Relaxed structures: GeSi2N4

In GeSi2N4, a fraction x of the Ge atoms was replaced by Hf. Every composition used one cell of 14 atoms with 2 of these sites, and the atoms and the lattice relaxed.

HfGeSi4N8 (Pm), relaxed in PBEsol (VASP):
{"group": "Pm", "cell": {"a": 7.896, "b": 3.012, "c": 7.927, "beta": 119.23}, "sites": [["Ge", "1a", 0.7771, 0, 0.603], ["Hf", "1a", 0.4025, 0, 0.1711], ["N", "1a", 0.0397, 0, 0.6869], ["N", "1a", 0.2889, 0, 0.3513], ["N", "1a", 0.6628, 0, 0.974], ["N", "1a", 0.6908, 0, 0.342], ["N", "1b", 0.3067, 0.5, 0.9946], ["N", "1b", 0.3383, 0.5, 0.6695], ["N", "1b", 0.7051, 0.5, 0.6877], ["N", "1b", 0.9693, 0.5, 0.2917], ["Si", "1a", 0.8324, 0, 0.2308], ["Si", "1b", 0.1709, 0.5, 0.7504], ["Si", "1b", 0.2256, 0.5, 0.4163], ["Si", "1b", 0.59, 0.5, 0.8306]]}

HfSi2N4 (Pm), unstable to distortion according to a learned potential, relaxed in PBEsol (VASP):
{"group": "Pm", "cell": {"a": 7.803, "b": 3.057, "c": 7.895, "beta": 114.88}, "sites": [["Hf", "1a", 0.7804, 0, 0.1531], ["Hf", "1a", 0.8412, 0, 0.5814], ["N", "1a", 0.053, 0, 0.378], ["N", "1a", 0.3026, 0, 0.9814], ["N", "1a", 0.6342, 0, 0.6724], ["N", "1a", 0.6376, 0, 0.3085], ["N", "1b", 0.0044, 0.5, 0.7092], ["N", "1b", 0.3197, 0.5, 0.2998], ["N", "1b", 0.3323, 0.5, 0.6773], ["N", "1b", 0.6927, 0.5, 0.9824], ["Si", "1a", 0.3951, 0, 0.2295], ["Si", "1b", 0.189, 0.5, 0.4369], ["Si", "1b", 0.244, 0.5, 0.8477], ["Si", "1b", 0.5738, 0.5, 0.7424]]}
